Relaxed structures: MgZn3O4

One point defect at a time was put into MgZn3O4: Mg vacancy (site 2 of 2); Zn vacancy (site 4 of 6). The perfect cell has 48 atoms. Its lattice was held, and the atoms relaxed.

MgZn3O4 (P3m1), relaxed in PBEsol (VASP):
{"group": "P3m1", "cell": {"a": 3.25, "c": 20.748}, "sites": [["Mg", "1a", 0, 0, 0.3767], ["Mg", "1c", "2/3", "1/3", 0.5013], ["O", "1a", 0, 0, 0.0297], ["O", "1a", 0, 0, 0.2811], ["O", "1a", 0, 0, 0.5286], ["O", "1a", 0, 0, 0.779], ["O", "1c", "2/3", "1/3", 0.155], ["O", "1c", "2/3", "1/3", 0.4059], ["O", "1c", "2/3", "1/3", 0.6537], ["O", "1c", "2/3", "1/3", 0.9043], ["Zn", "1a", 0, 0, 0.1254], ["Zn", "1a", 0, 0, 0.6239], ["Zn", "1a", 0, 0, 0.8747], ["Zn", "1c", "2/3", "1/3", 0.0001], ["Zn", "1c", "2/3", "1/3", 0.2506], ["Zn", "1c", "2/3", "1/3", 0.7494]]}

A neutral Mg vacancy (site 2 of 2) in MgZn3O4 (P3m1), 48-atom cell, spin-polarized, relaxed in PBEsol (VASP):
{"group": "P31m", "cell": {"a": 5.629, "c": 20.748}, "sites": [["Mg", "2b", "1/3", "2/3", 0.4986], ["Mg", "3c", 0, 0.6601, 0.3743], ["O", "1a", 0, 0, 0.1601], ["O", "1a", 0, 0, 0.3781], ["O", "1a", 0, 0, 0.6568], ["O", "1a", 0, 0, 0.9052], ["O", "2b", "1/3", "2/3", 0.152], ["O", "2b", "1/3", "2/3", 0.4039], ["O", "2b", "1/3", "2/3", 0.6564], ["O", "2b", "1/3", "2/3", 0.9066], ["O", "3c", 0, 0.6359, 0.5327], ["O", "3c", 0, 0.6543, 0.2772], ["O", "3c", 0, 0.6662, 0.7813], ["O", "3c", 0, 0.6688, 0.0308], ["Zn", "1a", 0, 0, 0.0004], ["Zn", "1a", 0, 0, 0.261], ["Zn", "1a", 0, 0, 0.7517], ["Zn", "2b", "1/3", "2/3", 0.0024], ["Zn", "2b", "1/3", "2/3", 0.2473], ["Zn", "2b", "1/3", "2/3", 0.7506], ["Zn", "3c", 0, 0.6654, 0.8766], ["Zn", "3c", 0, 0.6709, 0.6229], ["Zn", "3c", 0, 0.6738, 0.1268]]}

A neutral Zn vacancy (site 4 of 6) in MgZn3O4 (P3m1), 48-atom cell, spin-polarized, relaxed in PBEsol (VASP):
{"group": "P31m", "cell": {"a": 5.629, "c": 20.748}, "sites": [["Mg", "1a", 0, 0, 0.5052], ["Mg", "2b", "1/3", "2/3", 0.4998], ["Mg", "3c", 0, 0.6689, 0.3777], ["O", "1a", 0, 0, 0.1558], ["O", "1a", 0, 0, 0.4077], ["O", "1a", 0, 0, 0.6383], ["O", "1a", 0, 0, 0.9045], ["O", "2b", "1/3", "2/3", 0.1561], ["O", "2b", "1/3", "2/3", 0.4044], ["O", "2b", "1/3", "2/3", 0.6528], ["O", "2b", "1/3", "2/3", 0.9063], ["O", "3c", 0, 0.6246, 0.7815], ["O", "3c", 0, 0.6605, 0.5269], ["O", "3c", 0, 0.6675, 0.031], ["O", "3c", 0, 0.6675, 0.2815], ["Zn", "1a", 0, 0, 0], ["Zn", "1a", 0, 0, 0.2515], ["Zn", "2b", "1/3", "2/3", 0.0008], ["Zn", "2b", "1/3", "2/3", 0.2522], ["Zn", "2b", "1/3", "2/3", 0.748], ["Zn", "3c", 0, 0.6664, 0.6232], ["Zn", "3c", 0, 0.6666, 0.1265], ["Zn", "3c", 0, 0.6671, 0.8732]]}
